Cubic NbFeCo4 from first principles

The starting structure is a calculated one from the Alexandria database (agm001175255).

How was it computed?
We optimised the atoms and lattice with plane-wave PBEsol in our DFT code, keeping the symmetry. We then ran the hybrid HSE06 (our DFT code) and r2SCAN (VASP) on the result. For comparison we relaxed it with the machine-learned potential PET-OMat-S.

Computing times, on virtual CPUs of a shared AMD EPYC server
Method | k-points | One run
PBEsol (our DFT code) | 11×11×11 | 61 s on 1 CPU
r2SCAN (VASP) | 11×11×11 | not given
mBEEF (VASP) | 11×11×11 | not given
HSE06 (our DFT code) | 10×10×10 | 2.4 min on 16 CPUs
PET-OMat-S | n/a | under 1 s on 1 CPU
PBEsol+DMFT (w2dynamics) | 8×8×8 | not given
One run is the wall time to compute the 6-atom cell from scratch, at fixed geometry with those k-points, plus any analysis of its bands, orbitals and charges, which differs between methods. DMFT's k-points and times are for primitive cells, which can have fewer atoms, and one run covers its bands and all the iterations of its loop.

HSE06 tends to make a metal's bands too wide and its moments too large, so a GGA is often nearer to measurement. The density of states is a broadened average over interpolated bands, and can be 20% or more from the value at the Fermi level itself. The spins were started parallel, and another order may lie lower. The k-mesh alone can make changes of about 3% in the density of states, so its trend here is hardly resolved.

What does the calculation predict?
Property | Method and value
Formation energy (eV/atom) | PBEsol gives −0.097, PET-OMat-S gives −0.063
Spin moment per atom (μB) | PBEsol gives 1.07, HSE06 gives 1.53, r2SCAN gives 1.36
Volume per atom (Å³) | PBEsol gives 11.62, PET-OMat-S gives 12.24
Bulk modulus (GPa) | PET-OMat-S gives 171
Density of states within 0.4 eV of E_F (states/eV per atom) | PBEsol gives 1.26, HSE06 gives 0.40, r2SCAN gives 1.04

It has no band gap in PBEsol, and the states at the Fermi level are mainly Co d. It has none in HSE06 either. Dynamical mean-field theory (PBEsol+DMFT in w2dynamics; U = 7.3 eV and J = 0.88 eV on Co d; U = 6.6 eV and J = 0.82 eV on Fe d; U = 3 eV and J = 0.48 eV on Nb d) describes the paramagnet at 600 K. Such results depend on U and J. The paramagnet is a bad metal, in which d electrons of Fe scatter too strongly to form quasiparticles, so it has no mass enhancement. It has unscreened d moments of up to 2.4 μB.

What is known of its stability?
At 0 K, PET-OMat-S finds no imaginary vibration in a supercell of 48 atoms.

Where are the atoms?
Cubic, F-43m (No. 216), with a = 6.533 Å
Fe 4c (1/4, 1/4, 1/4)
Co 16e (0.124, 0.124, 0.624)
Nb 4a (0, 0, 0)